Relaxed structures: In3Se2S2

Films of In3Se2S2 with (001) faces were cut to different thicknesses. Each has the bulk's composition, and bare surfaces. Indices refer to the conventional cell of the ordered crystal (C2/m). The in-plane lattice was held at the bulk's, and all atoms relaxed.

The (001) surface of In3Se2S2 (C2/m), 6.6 Å film, relaxed in r2SCAN:
7
Lattice="6.7429 0.008 0 -1.1242 3.7198 0 0 0 18.0802" pbc="T T F"
Se 3.431 3.067 6.499
In 2.618 0.791 7.502
S 0.23 2.099 8.165
In 4.728 3.459 9.04
S 3.606 1.09 9.915
In 1.219 2.398 10.579
Se 0.406 0.123 11.581

The (001) surface of In3Se2S2 (C2/m), 6.6 Å film, relaxed in PBEsol:
7
Lattice="6.6703 0 0 -1.1165 3.6943 0 0 0 18.0802" pbc="T T F"
Se 3.417 3.049 6.513
In 2.596 0.784 7.523
S 0.22 2.082 8.151
In 4.673 3.428 9.04
S 3.572 1.079 9.929
In 1.196 2.377 10.557
Se 0.374 0.113 11.567

The (001) surface of In3Se2S2 (C2/m), 13.3 Å film, relaxed in r2SCAN:
14
Lattice="6.7429 0.008 0 -1.1242 3.7198 0 0 0 24.7102" pbc="T T F"
Se 3.507 3.09 6.454
In 2.653 0.802 7.487
S 0.332 2.13 8.236
In 4.762 3.469 8.889
S 3.664 1.107 9.843
In 1.368 2.443 10.732
Se 0.314 0.095 11.519
Se 2.632 2.825 13.191
In 1.578 0.477 13.978
S 6.025 1.821 14.867
In 3.803 3.179 15.821
S 2.614 0.79 16.474
In 0.292 2.118 17.223
Se 5.058 3.558 18.256

The (001) surface of In3Se2S2 (C2/m), 13.3 Å film, relaxed in PBEsol:
14
Lattice="6.6703 0 0 -1.1165 3.6943 0 0 0 24.7102" pbc="T T F"
Se 3.476 3.066 6.496
In 2.624 0.793 7.545
S 0.316 2.111 8.268
In 4.689 3.433 8.93
S 3.623 1.095 9.896
In 1.319 2.414 10.746
Se 0.267 0.081 11.548
Se 2.644 2.815 13.162
In 1.592 0.481 13.964
S 5.958 1.8 14.814
In 3.775 3.157 15.78
S 2.595 0.784 16.442
In 0.287 2.103 17.165
Se 4.989 3.523 18.214

The (001) surface of In3Se2S2 (C2/m), 19.9 Å film, relaxed in r2SCAN:
21
Lattice="6.7429 0.008 0 -1.1242 3.7198 0 0 0 31.3401" pbc="T T F"
Se 3.521 3.094 6.416
In 2.675 0.808 7.451
S 0.348 2.135 8.194
In 4.785 3.476 8.855
S 3.684 1.113 9.814
In 1.394 2.451 10.676
Se 0.366 0.111 11.506
Se 2.681 2.84 13.15
In 1.622 0.49 13.977
S 6.133 1.853 14.938
In 3.837 3.189 15.67
S 2.665 0.805 16.402
In 0.433 2.161 17.363
Se 4.992 3.539 18.191
Se 1.689 2.54 19.834
In 0.661 0.2 20.664
S 5.114 1.546 21.526
In 2.888 2.903 22.485
S 1.707 0.516 23.146
In 6.123 1.85 23.889
Se 4.153 3.285 24.924

The (001) surface of In3Se2S2 (C2/m), 19.9 Å film, relaxed in PBEsol:
21
Lattice="6.6703 0 0 -1.1165 3.6943 0 0 0 31.3401" pbc="T T F"
Se 3.489 3.07 6.492
In 2.646 0.8 7.545
S 0.33 2.115 8.251
In 4.711 3.44 8.931
S 3.639 1.1 9.903
In 1.337 2.42 10.719
Se 0.311 0.094 11.567
Se 2.686 2.828 13.149
In 1.63 0.492 13.993
S 6.06 1.831 14.931
In 3.792 3.162 15.67
S 2.64 0.798 16.409
In 0.4 2.137 17.347
Se 4.897 3.496 18.192
Se 1.718 2.535 19.774
In 0.693 0.209 20.621
S 5.061 1.529 21.437
In 2.872 2.884 22.409
S 1.7 0.514 23.089
In 6.054 1.83 23.795
Se 4.094 3.253 24.848
